Relaxed structures from a DFT study of P on O's site in MgO (Fm-3m)

They can include metastable forms and reference structures, such as a clean host or a free molecule. Learned potentials proposed many of the starting structures, and made any amorphous part.

A periodic cell (Mg39O38P, charge +4, net moment 1 μB), relaxed in DD-RSH-CAM:
78
Lattice="-6.306 4.204 6.306 -6.306 -6.306 4.204 6.306 4.204 6.306" pbc="T T T"
O -2.145 -2.12 2.137
Mg -2.161 0.009 2.105
O -0.163 0.044 2.134
Mg -4.204 -4.216 4.027
Mg -2.15 -2.079 4.223
Mg -4.188 0.007 4.173
O -2.134 0.03 4.223
Mg -0.121 0.036 4.189
O -4.191 2.121 4.155
Mg -2.106 2.13 4.17
O 0.072 2.113 4.161
O -4.21 -2.152 4.253
Mg 2.089 2.322 4.464
Mg -4.088 1.975 6.114
Mg -6.491 -4.201 6.299
O -6.254 -2.132 6.304
O -2.133 -2.065 6.3
Mg -4.212 -1.91 6.292
O -4.196 0.035 6.298
Mg -2.073 0.024 6.302
O 0.033 0.054 6.256
O -2.094 2.149 6.318
Mg -0.021 2.141 6.338
O -0.026 4.216 6.343
Mg -6.258 0.027 6.361
O 2.105 2.131 6.362
O -6.199 2.251 6.423
Mg -4.952 3.53 7.676
O -8.396 -2.089 8.373
Mg -6.316 -2.086 8.389
O -4.21 -2.069 8.37
Mg -2.128 -2.046 8.371
Mg -8.423 -0.017 8.399
O -6.328 -0.02 8.432
Mg -4.202 0.007 8.424
O -2.083 0.012 8.405
Mg -0.007 0.049 8.36
O -4.182 2.025 8.44
Mg -2.107 2.032 8.431
O -0.028 2.149 8.433
Mg 2.098 2.119 8.418
Mg 0.119 4.216 8.429
O 2.114 4.204 8.421
Mg -6.494 1.943 8.536
O -2.198 4.356 8.604
P -3.626 4.892 8.974
O -10.487 -2.073 10.35
Mg -0.203 -1.981 10.289
Mg -8.411 -2.082 10.397
O -4.004 4.37 10.406
O -2.153 -2.076 10.479
Mg -6.282 -0.026 10.523
O -4.207 0.005 10.513
Mg -2.139 0.033 10.509
O 0.033 -0.005 10.54
Mg -4.191 2.033 10.5
O -6.299 2.139 10.517
O -2.09 2.15 10.517
Mg 0.025 2.083 10.526
O 0.06 4.247 10.543
O -2.08 6.338 10.519
Mg 0.058 6.356 10.505
Mg -4.207 -2.039 10.563
O -8.445 -0.009 10.596
Mg -1.875 4.188 10.716
O -6.235 0.018 12.611
Mg -4.186 0.029 12.606
O -2.146 0.036 12.599
Mg -8.133 0.221 12.609
Mg -2.104 2.119 12.614
Mg -6.236 2.193 12.579
O -4.184 2.188 12.557
O -2.057 4.255 12.649
Mg -4.185 4.253 12.701
Mg -2.091 6.358 12.668
O -6.326 2.139 14.64
Mg -4.205 2.111 14.643
O -4.212 4.227 14.683

A periodic cell (Mg39O38P, charge +3), relaxed in DD-RSH-CAM:
78
Lattice="-6.306 4.204 6.306 -6.306 -6.306 4.204 6.306 4.204 6.306" pbc="T T T"
O -2.151 -2.124 2.133
Mg -2.174 0.008 2.104
O -0.205 0.011 2.109
Mg -4.204 -4.227 4.034
Mg -2.146 -2.088 4.226
Mg -4.195 -0.002 4.176
O -2.136 0.027 4.222
Mg -0.1 0.039 4.175
O -4.192 2.109 4.15
Mg -2.107 2.131 4.171
O 0.056 2.113 4.161
O -4.209 -2.152 4.25
Mg 2.147 2.296 4.429
Mg -4.103 1.974 6.121
Mg -6.478 -4.216 6.302
O -6.255 -2.137 6.306
O -2.117 -2.063 6.306
Mg -4.201 -1.949 6.304
O -4.194 0.017 6.293
Mg -2.074 0.023 6.302
O 0.029 0.056 6.253
O -2.1 2.149 6.316
Mg -0.016 2.143 6.324
O -0.032 4.219 6.341
Mg -6.263 0.017 6.353
O 2.105 2.146 6.358
O -6.195 2.23 6.423
Mg -4.918 3.549 7.703
O -8.399 -2.09 8.372
Mg -6.316 -2.095 8.393
O -4.204 -2.067 8.387
Mg -2.11 -2.044 8.388
Mg -8.426 -0.018 8.397
O -6.333 -0.025 8.431
Mg -4.204 -0.004 8.424
O -2.08 0.018 8.407
Mg -0.005 0.052 8.358
O -4.195 1.984 8.424
Mg -2.119 2.063 8.431
O -0.029 2.15 8.428
Mg 2.092 2.119 8.414
Mg 0.082 4.229 8.435
O 2.1 4.206 8.42
Mg -6.488 1.951 8.518
O -2.154 4.396 8.604
P -3.69 4.934 8.911
O -10.511 -2.099 10.303
Mg -0.187 -1.989 10.307
Mg -8.427 -2.078 10.419
O -4.004 4.406 10.448
O -2.151 -2.056 10.491
Mg -6.295 -0.018 10.528
O -4.213 0.009 10.516
Mg -2.14 0.038 10.509
O 0.036 0 10.543
O -6.3 2.141 10.51
Mg -4.189 2.064 10.485
Mg 0.02 2.093 10.526
O -2.092 2.15 10.513
O 0.055 4.237 10.548
Mg 0.057 6.361 10.522
Mg -4.213 -2.045 10.554
O -8.447 -0.005 10.58
O -1.991 6.382 10.61
Mg -1.91 4.234 10.684
O -6.243 0.035 12.613
Mg -4.194 0.031 12.6
O -2.147 0.04 12.6
Mg -2.103 2.126 12.606
Mg -6.25 2.186 12.578
O -4.188 2.187 12.554
O -2.054 4.246 12.648
Mg -8.171 0.194 12.664
Mg -4.181 4.265 12.664
Mg -2.076 6.363 12.664
Mg -4.208 2.114 14.628
O -6.316 2.159 14.643
O -4.213 4.234 14.671

A periodic cell (Mg39O38P, charge +2, net moment 1 μB), relaxed in DD-RSH-CAM:
78
Lattice="-6.306 4.204 6.306 -6.306 -6.306 4.204 6.306 4.204 6.306" pbc="T T T"
O -2.11 -2.128 2.127
Mg -2.129 -0.036 2.105
O -0.051 -0.044 2.065
Mg -4.207 -4.271 4.084
Mg -0.067 0.062 4.138
Mg -2.106 -2.107 4.221
Mg -4.203 -0.01 4.196
O -2.113 0.001 4.201
O -4.203 2.089 4.183
Mg -2.13 2.121 4.218
O -0.048 2.144 4.223
O -4.203 -2.169 4.276
Mg 2.114 2.393 4.579
Mg -4.203 2.018 6.219
O -4.205 4.113 6.209
Mg -6.566 -4.164 6.268
O -6.329 -2.098 6.302
O -2.07 -2.091 6.303
Mg -6.328 0.004 6.294
O -4.203 0.007 6.295
Mg -2.078 0.007 6.295
O 0.061 0.03 6.254
O -6.296 2.083 6.315
O -2.11 2.087 6.313
Mg -0.039 2.108 6.338
O 0.015 4.198 6.315
O 4.19 4.198 6.315
Mg -4.199 -1.962 6.358
O 2.103 2.097 6.422
P -4.202 -4.534 6.633
Mg -4.224 3.826 8.121
O -8.425 -2.084 8.389
Mg -6.341 -2.086 8.403
Mg -2.062 -2.081 8.404
Mg -8.397 -0.006 8.424
O -6.329 -0.005 8.403
Mg -4.202 -0.011 8.408
O -2.077 0 8.402
Mg -0.011 -0.003 8.422
O -4.202 1.99 8.426
Mg -6.35 2.06 8.415
Mg -2.059 2.07 8.415
O 0.012 2.079 8.431
O -2.053 4.177 8.371
Mg 0.031 4.17 8.41
O 2.105 4.181 8.439
O -4.202 -2.004 8.486
Mg 2.105 2.101 8.461
O -4.203 4.777 9.941
Mg -2.033 4.267 10.443
Mg -8.381 -2.108 10.497
Mg -0.03 -2.112 10.492
O -8.389 -0.003 10.53
Mg -6.287 -0.02 10.487
O -4.204 -0.02 10.532
Mg -2.122 -0.019 10.485
O -0.022 -0.005 10.524
Mg -4.202 1.938 10.511
O -6.245 2.146 10.495
O -2.16 2.147 10.495
Mg 0.005 2.098 10.526
O 0.013 4.204 10.506
O -2.045 6.35 10.542
Mg 0.031 6.324 10.528
Mg -4.203 -2.03 10.603
O -6.225 0.015 12.602
Mg -4.202 -0.013 12.637
O -2.179 0.015 12.6
Mg -8.142 0.051 12.584
Mg -6.26 2.158 12.588
O -4.201 2.173 12.563
Mg -2.143 2.156 12.587
O -2.161 4.231 12.561
Mg -2.058 6.309 12.648
Mg -4.203 4.228 12.779
O -6.287 2.121 14.695
Mg -4.204 2.071 14.698
O -4.204 4.192 14.736

A periodic cell (Mg39O38P, charge +1, net moment 2 μB), relaxed in DD-RSH-CAM:
78
Lattice="-6.306 4.204 6.306 -6.306 -6.306 4.204 6.306 4.204 6.306" pbc="T T T"
O -2.115 -2.127 2.113
Mg -2.135 -0.041 2.107
O -0.054 -0.05 2.096
Mg -4.243 -4.255 3.95
O -4.203 -2.114 4.206
Mg -2.104 -2.109 4.216
Mg -4.204 0.02 4.176
O -2.107 0.009 4.201
Mg 0.004 0.012 4.189
O -4.201 2.095 4.195
Mg -2.124 2.11 4.224
O 0.007 2.111 4.192
Mg 2.144 2.158 4.455
Mg -6.566 -4.244 6.265
P -4.203 -4.202 6.305
O -6.301 -2.107 6.301
O -2.046 -2.048 6.309
Mg -4.16 -1.849 6.339
Mg -6.328 0.021 6.294
Mg -2.062 0.038 6.293
O 0.016 0.029 6.292
O -4.201 0.056 6.296
O -6.298 2.099 6.321
Mg -4.201 2.081 6.277
O -2.095 2.114 6.312
Mg -0.016 2.119 6.328
O -4.211 4.151 6.257
O 0.003 4.209 6.312
O 4.197 4.207 6.313
Mg 6.294 4.197 6.298
O 2.108 2.119 6.361
O -8.408 -2.102 8.399
Mg -6.301 -2.106 8.399
Mg -2.087 -2.09 8.413
Mg -8.389 -0.012 8.383
O -6.31 -0.007 8.399
Mg -4.205 0.026 8.434
O -2.107 0.007 8.39
Mg -0.033 -0.002 8.374
Mg -6.343 2.069 8.418
O -4.205 2.05 8.415
Mg -2.078 2.086 8.416
O 0.003 2.099 8.413
Mg 2.101 2.113 8.396
Mg -4.246 3.956 8.372
O -2.104 4.214 8.41
Mg 0.024 4.18 8.413
O 2.102 4.197 8.412
O -4.195 -2.044 8.454
Mg -8.41 -2.093 10.516
Mg -4.202 -2.059 10.541
O -8.412 -0.004 10.519
Mg -6.282 -0.003 10.487
O -4.205 0.011 10.516
Mg -2.133 0.001 10.471
O -0.049 -0.01 10.462
O -6.299 2.098 10.51
Mg -4.202 2.087 10.535
O -2.107 2.106 10.509
Mg 0.003 2.093 10.517
O -4.203 4.221 10.505
Mg -2.103 4.217 10.5
O 0.007 4.205 10.508
Mg 0.034 6.309 10.546
O -2.05 6.321 10.555
O -6.239 0.004 12.614
Mg -4.203 0.002 12.611
O -2.167 0.001 12.607
Mg -6.271 2.148 12.604
O -4.201 2.113 12.605
Mg -2.124 2.131 12.604
Mg -4.201 4.198 12.621
O -2.103 4.212 12.604
Mg -2.066 6.313 12.643
Mg -8.146 0.044 12.65
O -6.297 2.104 14.704
Mg -4.204 2.063 14.68
O -4.208 4.192 14.656

A periodic cell (Mg39O38P, net moment 1 μB), relaxed in DD-RSH-CAM:
78
Lattice="-6.306 4.204 6.306 -6.306 -6.306 4.204 6.306 4.204 6.306" pbc="T T T"
O -2.11 -2.114 2.106
Mg -2.117 -0.025 2.108
O -0.04 -0.037 2.099
Mg -4.242 -4.254 3.99
Mg -6.308 -6.301 4.208
O -4.207 -2.078 4.171
Mg -2.113 -2.118 4.221
Mg -4.203 0.011 4.175
O -2.108 0.005 4.199
Mg 0.013 0.021 4.184
O -4.201 2.085 4.188
Mg -2.116 2.106 4.224
O -0.034 2.115 4.235
Mg 2.143 2.157 4.415
O -4.203 4.124 6.231
Mg -6.519 -4.167 6.267
P -4.203 -4.202 6.304
O -2.06 -2.061 6.306
O -6.385 -2.02 6.302
Mg -4.239 -1.889 6.342
Mg -6.343 0.029 6.298
O -4.208 0.042 6.297
Mg -2.077 0.017 6.29
O 0.01 0.016 6.298
O -6.293 2.101 6.326
Mg -4.201 2.078 6.278
O -2.102 2.097 6.31
Mg -0.019 2.112 6.317
O 2.106 2.119 6.347
O 4.198 4.209 6.316
O -8.414 -2.102 8.401
Mg -6.308 -2.1 8.402
Mg -2.098 -2.102 8.401
Mg -8.387 -0.005 8.394
O -6.303 0.01 8.401
Mg -4.205 0.029 8.432
O -2.112 0.006 8.385
Mg -0.031 -0.007 8.377
Mg -6.329 2.089 8.421
O -4.198 2.065 8.414
Mg -2.063 2.078 8.413
O 0.02 2.084 8.401
Mg 2.105 2.112 8.395
Mg -4.167 3.996 8.369
O -2.02 4.127 8.409
Mg 0.029 4.166 8.41
O 2.105 4.206 8.401
O -4.203 -2.017 8.48
O -0.078 -0.003 10.431
Mg -8.404 -2.099 10.513
O -6.298 -2.097 10.514
Mg -4.203 -2.058 10.535
O -8.372 -0.008 10.476
Mg -6.29 0.001 10.487
O -4.205 0.021 10.523
Mg -2.129 0.001 10.473
O -6.298 2.101 10.512
Mg -4.203 2.096 10.536
O -2.112 2.101 10.51
Mg 0.002 2.098 10.514
O -4.199 4.185 10.54
Mg -2.102 4.213 10.503
O 0.012 4.21 10.507
Mg 0.029 6.31 10.543
O -2.021 6.314 10.586
Mg -8.193 -0.033 12.648
O -6.256 -0.002 12.613
Mg -4.203 0.002 12.61
O -2.15 0.006 12.608
Mg -6.288 2.131 12.603
O -4.205 2.105 12.616
Mg -2.129 2.144 12.607
Mg -4.205 4.199 12.623
O -2.119 4.227 12.616
Mg -2.069 6.318 12.64
O -6.298 2.101 14.701
Mg -4.203 2.063 14.687
O -4.206 4.191 14.67

A periodic cell (Mg39O38P, charge -1), relaxed in DD-RSH-CAM:
78
Lattice="-6.306 4.204 6.306 -6.306 -6.306 4.204 6.306 4.204 6.306" pbc="T T T"
O -2.115 -2.115 2.09
O -0.089 -0.085 2.105
Mg -2.12 -0.025 2.103
Mg -4.2 -4.207 4.028
O -4.203 -2.017 4.11
Mg -6.297 -6.294 4.217
Mg -2.11 -2.114 4.213
Mg -4.202 0.013 4.169
O -2.108 0.011 4.199
Mg 0.013 0.017 4.191
O -4.203 2.081 4.187
Mg -2.119 2.109 4.23
O -0.088 2.109 4.292
Mg 2.098 2.109 4.378
O -4.204 4.116 6.223
Mg -6.484 -4.199 6.303
P -4.204 -4.198 6.305
O -6.395 -2.013 6.299
O -2.012 -2.012 6.298
Mg -4.203 -1.921 6.295
Mg -6.331 0.02 6.295
O -4.203 0.042 6.292
Mg -2.075 0.021 6.296
O 0.015 0.019 6.315
O -6.29 2.093 6.32
Mg -4.202 2.088 6.292
O -2.114 2.095 6.321
Mg -0.025 2.114 6.324
O 2.104 2.116 6.341
O -8.415 -2.102 8.399
Mg -6.295 -2.111 8.392
Mg -2.11 -2.111 8.391
Mg -8.38 -0.007 8.389
O -6.291 0.011 8.39
Mg -4.203 0.018 8.419
O -2.115 0.013 8.391
Mg -0.026 -0.008 8.389
Mg -6.331 2.085 8.415
O -4.203 2.065 8.42
Mg -2.075 2.086 8.416
O 0.015 2.088 8.398
Mg 2.103 2.117 8.388
Mg -4.204 4.028 8.41
O -2.011 4.119 8.412
Mg 0.02 4.179 8.41
O 2.103 4.221 8.384
O -4.202 -2.01 8.489
O -8.316 -0.002 10.422
O -0.087 -0.003 10.423
Mg -8.417 -2.088 10.523
O -6.298 -2.096 10.517
Mg -4.204 -2.067 10.519
O -2.111 -2.097 10.515
Mg -6.284 -0.001 10.48
O -4.202 0.025 10.524
Mg -2.119 -0.002 10.481
O -6.297 2.097 10.512
Mg -4.203 2.093 10.542
O -2.11 2.097 10.511
Mg 0.01 2.091 10.52
Mg -2.111 4.223 10.498
O 0.01 4.214 10.505
Mg 0.02 6.313 10.536
O -4.203 4.123 10.601
O -2.012 6.314 10.596
Mg -8.227 0.002 12.61
O -6.261 0.002 12.61
Mg -4.202 0.002 12.61
O -2.144 0.002 12.611
Mg -6.286 2.132 12.608
O -4.203 2.088 12.635
Mg -2.12 2.132 12.607
Mg -4.203 4.192 12.629
O -2.115 4.223 12.621
Mg -2.074 6.317 12.628
O -6.295 2.101 14.706
Mg -4.202 2.071 14.703
O -4.203 4.194 14.676

A periodic cell (Mg39O38P, charge +2, net moment 3 μB), relaxed in DD-RSH-CAM:
78
Lattice="-6.306 4.204 6.306 -6.306 -6.306 4.204 6.306 4.204 6.306" pbc="T T T"
O -2.1 -2.112 2.114
Mg -2.135 -0.03 2.11
O 0.01 0.014 2.105
Mg -4.203 -4.211 3.91
Mg -6.309 -6.297 4.207
O -4.203 -2.118 4.215
Mg -2.097 -2.104 4.21
Mg -4.203 0.04 4.174
O -2.107 0.01 4.203
Mg -0.002 0.007 4.195
O -4.203 2.117 4.212
Mg -2.135 2.114 4.235
O 0.01 2.109 4.19
Mg 2.103 2.114 4.495
Mg -6.605 -4.202 6.304
P -4.203 -4.202 6.305
O -6.297 -2.112 6.3
O -2.109 -2.112 6.3
Mg -4.203 -1.808 6.295
Mg -6.333 0.037 6.292
Mg -2.072 0.037 6.293
O 0.001 0.015 6.291
O -4.203 0.08 6.294
O -6.306 2.118 6.317
Mg -4.203 2.095 6.287
O -2.1 2.118 6.317
Mg -0.027 2.116 6.34
O 0.007 4.205 6.312
O 4.199 4.205 6.312
O 2.103 2.115 6.382
O -8.413 -2.099 8.399
Mg -6.309 -2.107 8.402
O -4.203 -2.112 8.388
Mg -2.097 -2.107 8.402
Mg -8.379 -0.01 8.371
O -6.306 -0.011 8.394
Mg -4.203 0.012 8.424
O -2.1 -0.011 8.394
Mg -0.027 -0.01 8.371
O -4.203 2.027 8.417
Mg -6.333 2.069 8.418
Mg -2.072 2.069 8.418
O 0.001 2.092 8.42
Mg 2.103 2.122 8.397
Mg -4.203 3.914 8.416
O -2.109 4.218 8.411
Mg 0.035 4.174 8.416
O 2.103 4.197 8.419
O -10.509 -2.087 10.527
Mg -8.403 -2.093 10.513
Mg -4.203 -2.071 10.546
O -8.416 -0.002 10.521
Mg -6.271 -0.007 10.476
O -4.203 -0.01 10.499
Mg -2.135 -0.007 10.476
O 0.01 -0.002 10.521
O -6.299 2.097 10.508
Mg -4.203 2.067 10.537
O -2.106 2.097 10.508
Mg -0.002 2.1 10.515
O -4.203 4.225 10.496
Mg -2.097 4.211 10.502
O 0.007 4.214 10.509
O -2.11 6.312 10.496
Mg 0.035 6.318 10.541
Mg -8.107 0.002 12.61
O -6.219 0.002 12.611
Mg -4.203 0.002 12.61
O -2.187 0.002 12.611
Mg -6.271 2.137 12.601
O -4.203 2.114 12.598
Mg -2.135 2.137 12.601
Mg -4.203 4.189 12.62
O -2.1 4.219 12.597
Mg -2.072 6.32 12.646
O -4.203 4.196 14.635
O -6.299 2.105 14.705
Mg -4.203 2.076 14.675

A periodic cell (Mg39O38P, net moment 1 μB), relaxed in DD-RSH-CAM:
78
Lattice="-6.306 4.204 6.306 -6.306 -6.306 4.204 6.306 4.204 6.306" pbc="T T T"
O -2.101 -2.104 2.096
Mg -2.113 -0.019 2.106
O -0.032 -0.029 2.112
Mg -4.162 -4.164 3.996
O -4.203 -2.027 4.129
Mg -6.291 -6.284 4.224
Mg -2.098 -2.103 4.209
Mg -4.203 0.026 4.168
O -2.108 0.006 4.204
Mg -0.001 0.004 4.204
O -4.206 2.098 4.206
Mg -2.127 2.106 4.245
O -0.076 2.104 4.284
Mg 2.062 2.065 4.416
Mg -6.518 -4.164 6.349
P -4.203 -4.202 6.308
O -2.068 -2.07 6.3
O -6.381 -2.025 6.306
Mg -4.243 -1.891 6.261
Mg -6.335 0.03 6.299
O -4.206 0.048 6.296
Mg -2.082 0.012 6.301
O 0.002 0.005 6.317
O -6.298 2.11 6.319
Mg -4.206 2.096 6.3
O -2.118 2.098 6.327
Mg -0.035 2.109 6.335
O -4.198 4.176 6.282
O 0.011 4.207 6.312
O 2.098 2.11 6.354
O -8.417 -2.102 8.407
Mg -6.304 -2.107 8.406
O -4.207 -2.071 8.437
Mg -2.114 -2.121 8.393
Mg -8.37 -0.004 8.384
O -6.288 0.007 8.391
Mg -4.2 0.009 8.419
O -2.107 -0.005 8.399
Mg -0.02 -0.013 8.398
Mg -6.323 2.093 8.417
O -4.2 2.056 8.423
Mg -2.07 2.075 8.42
O 0.012 2.083 8.408
Mg 2.105 2.128 8.389
O -2.025 4.13 8.413
Mg 0.026 4.172 8.412
O 2.105 4.219 8.393
Mg -4.163 3.996 8.458
O -8.329 0.001 10.434
Mg -8.408 -2.094 10.516
Mg -4.203 -2.074 10.521
O -2.106 -2.097 10.515
Mg -6.279 -0.001 10.474
O -4.2 0.007 10.513
Mg -2.113 -0.005 10.489
O -0.032 0.004 10.48
O -6.298 2.098 10.514
O -2.107 2.092 10.515
Mg -0.001 2.099 10.517
Mg -2.099 4.21 10.508
O 0.007 4.217 10.51
O -2.067 6.305 10.545
Mg 0.014 6.314 10.536
Mg -4.203 2.079 10.551
O -4.203 4.132 10.59
Mg -8.194 -0.037 12.574
O -6.253 0 12.61
Mg -4.203 0.001 12.614
O -2.153 0.003 12.619
Mg -6.292 2.124 12.613
O -4.205 2.09 12.632
Mg -2.126 2.137 12.613
Mg -4.205 4.181 12.636
O -2.111 4.226 12.617
Mg -2.08 6.321 12.627
O -6.3 2.1 14.713
Mg -4.203 2.077 14.707
O -4.198 4.199 14.671
